Relaxed structures: Mg3NbCo8

In Mg3NbCo8, one Mg atom in 9 (next to 12 Co, 3 Mg and 1 Nb) was replaced by Cu or Cd. All runs used one cell of 36 atoms, in which the atoms and the lattice relaxed.

Mg3NbCo8 (P3m1), spin-polarized, relaxed in r2SCAN:
{"group": "P3m1", "cell": {"a": 4.806, "c": 7.83}, "sites": [["Co", "1b", "1/3", "2/3", 0.0695], ["Co", "1b", "1/3", "2/3", 0.565], ["Co", "3d", 0.1632, 0.3264, 0.3153], ["Co", "3d", 0.5023, 0.0047, 0.8212], ["Mg", "1a", 0, 0, 0.0017], ["Mg", "1a", 0, 0, 0.6278], ["Mg", "1c", "2/3", "1/3", 0.5112], ["Nb", "1c", "2/3", "1/3", 0.1347]]}

Mg3NbCo8 (P3m1), spin-polarized, relaxed in PBEsol:
{"group": "P3m1", "cell": {"a": 4.716, "c": 7.746}, "sites": [["Co", "1b", "1/3", "2/3", 0.4351], ["Co", "1b", "1/3", "2/3", 0.9335], ["Co", "3d", 0.1632, 0.3265, 0.6865], ["Co", "3d", 0.5035, 0.007, 0.1788], ["Mg", "1a", 0, 0, 0.0002], ["Mg", "1a", 0, 0, 0.3706], ["Mg", "1c", "2/3", "1/3", 0.4884], ["Nb", "1c", "2/3", "1/3", 0.8566]]}

Cu substituting for Mg (next to 12 Co, 3 Mg and 1 Nb) in Mg3NbCo8 (P3m1), 1 in 9, spin-polarized, relaxed in r2SCAN:
{"group": "P31m", "cell": {"a": 8.293, "c": 7.801}, "sites": [["Co", "3c", 0, 0.4941, 0.3162], ["Co", "3c", 0, 0.6653, 0.0689], ["Co", "3c", 0, 0.6696, 0.5659], ["Co", "3c", 0, 0.8371, 0.8202], ["Co", "6d", 0.1636, 0.332, 0.3165], ["Co", "6d", 0.1682, 0.6652, 0.8203], ["Cu", "1a", 0, 0, 0.5066], ["Mg", "2b", "1/3", "2/3", 0.511], ["Mg", "3c", 0, 0.3241, 0.6247], ["Mg", "3c", 0, 0.3307, 0.0016], ["Nb", "1a", 0, 0, 0.1492], ["Nb", "2b", "1/3", "2/3", 0.1339]]}

Cu substituting for Mg (next to 12 Co, 3 Mg and 1 Nb) in Mg3NbCo8 (P3m1), 1 in 9, spin-polarized, relaxed in PBEsol:
{"group": "P31m", "cell": {"a": 8.15, "c": 7.708}, "sites": [["Co", "3c", 0, 0.4958, 0.3137], ["Co", "3c", 0, 0.6663, 0.0659], ["Co", "3c", 0, 0.6697, 0.5651], ["Co", "3c", 0, 0.8379, 0.8184], ["Co", "6d", 0.1629, 0.3319, 0.3151], ["Co", "6d", 0.1699, 0.6659, 0.8208], ["Cu", "1a", 0, 0, 0.5094], ["Mg", "2b", "1/3", "2/3", 0.5124], ["Mg", "3c", 0, 0.3254, 0.6262], ["Mg", "3c", 0, 0.3312, 0.9997], ["Nb", "1a", 0, 0, 0.155], ["Nb", "2b", "1/3", "2/3", 0.1435]]}

Cd substituting for Mg (next to 12 Co, 3 Mg and 1 Nb) in Mg3NbCo8 (P3m1), 1 in 9, spin-polarized, relaxed in r2SCAN:
{"group": "P31m", "cell": {"a": 8.332, "c": 7.838}, "sites": [["Cd", "1a", 0, 0, 0.5107], ["Co", "3c", 0, 0.1647, 0.8238], ["Co", "3c", 0, 0.3346, 0.5654], ["Co", "3c", 0, 0.3347, 0.0695], ["Co", "3c", 0, 0.5055, 0.3153], ["Co", "6d", 0.1647, 0.83, 0.3145], ["Co", "6d", 0.1686, 0.5029, 0.821], ["Mg", "2b", "1/3", "2/3", 0.5108], ["Mg", "3c", 0, 0.6675, 0.0018], ["Mg", "3c", 0, 0.6684, 0.6276], ["Nb", "1a", 0, 0, 0.1365], ["Nb", "2b", "1/3", "2/3", 0.1335]]}

Cd substituting for Mg (next to 12 Co, 3 Mg and 1 Nb) in Mg3NbCo8 (P3m1), 1 in 9, spin-polarized, relaxed in PBEsol:
{"group": "P31m", "cell": {"a": 8.178, "c": 7.751}, "sites": [["Cd", "1a", 0, 0, 0.5121], ["Co", "3c", 0, 0.1636, 0.8235], ["Co", "3c", 0, 0.3338, 0.0659], ["Co", "3c", 0, 0.3357, 0.565], ["Co", "3c", 0, 0.5035, 0.3138], ["Co", "6d", 0.1639, 0.8293, 0.3124], ["Co", "6d", 0.1702, 0.504, 0.8209], ["Mg", "2b", "1/3", "2/3", 0.5117], ["Mg", "3c", 0, 0.6666, 0.9999], ["Mg", "3c", 0, 0.668, 0.6292], ["Nb", "1a", 0, 0, 0.1436], ["Nb", "2b", "1/3", "2/3", 0.1439]]}
